Relaxed structures: BiSeI

Films of BiSeI with (010) faces were cut to different thicknesses. Each has the bulk's composition, and bare surfaces. The in-plane lattice was held at the bulk's, and all atoms relaxed.

BiSeI (Pnma), relaxed in LDA (GPAW):
{"group": "Pnma", "cell": {"a": 8.503, "b": 4.155, "c": 10.335}, "sites": [["Bi", "4c", 0.1361, 0.75, 0.8711], ["I", "4c", 0.0155, 0.75, 0.3301], ["Se", "4c", 0.1712, 0.25, 0.0541]]}

The (010) surface of BiSeI (Pnma), 4.2 Å film, relaxed in LDA (GPAW):
12
Lattice="10.3346 0 0 0 8.5032 0 0 0 15.1044" pbc="T T F"
I 3.499 0.075 6.166
Se 5.827 3.103 6.181
I 1.668 4.327 6.166
Se 9.675 7.355 6.181
Bi 8.892 1.195 7.339
Bi 6.609 5.446 7.339
Bi 3.725 3.057 7.765
Bi 1.442 7.309 7.765
Se 0.66 1.149 8.923
I 8.667 4.176 8.939
Se 4.508 5.4 8.923
I 6.835 8.428 8.939

The (010) surface of BiSeI (Pnma), 6.3 Å film, relaxed in LDA (GPAW):
18
Lattice="10.3346 0 0 0 8.5032 0 0 0 17.2089" pbc="T T F"
Se 5.664 2.823 6.38
Se 9.838 7.074 6.38
I 3.197 0.315 6.634
I 1.97 4.567 6.634
Bi 8.925 0.92 6.693
Bi 6.577 5.172 6.693
I 6.716 0.11 8.604
Se 0.436 1.411 8.604
Bi 3.777 2.926 8.604
I 8.786 4.361 8.604
Se 4.731 5.663 8.604
Bi 1.391 7.178 8.604
Bi 8.925 0.92 10.515
Bi 6.577 5.172 10.515
I 3.197 0.315 10.575
I 1.97 4.567 10.575
Se 5.664 2.823 10.828
Se 9.838 7.074 10.828

The (010) surface of BiSeI (Pnma), 8.4 Å film, relaxed in LDA (GPAW):
24
Lattice="10.3346 0 0 0 8.5032 0 0 0 19.3133" pbc="T T F"
Se 5.764 3.113 6.212
Se 9.738 7.365 6.212
I 3.393 0.348 6.47
I 1.774 4.6 6.47
Bi 8.843 1.236 7.008
Bi 6.659 5.487 7.008
Bi 3.863 3.147 8.111
Bi 1.305 7.398 8.111
Se 0.486 1.495 8.756
I 8.618 4.236 8.769
Se 4.681 5.747 8.756
I 6.884 8.487 8.769
I 3.451 0.016 10.544
I 1.717 4.268 10.544
Se 5.653 2.757 10.557
Se 9.848 7.008 10.557
Bi 9.03 1.105 11.203
Bi 6.472 5.356 11.203
Bi 3.676 3.016 12.305
Bi 1.491 7.267 12.305
I 8.561 3.903 12.843
I 6.941 8.155 12.843
Se 0.597 1.138 13.101
Se 4.57 5.39 13.101
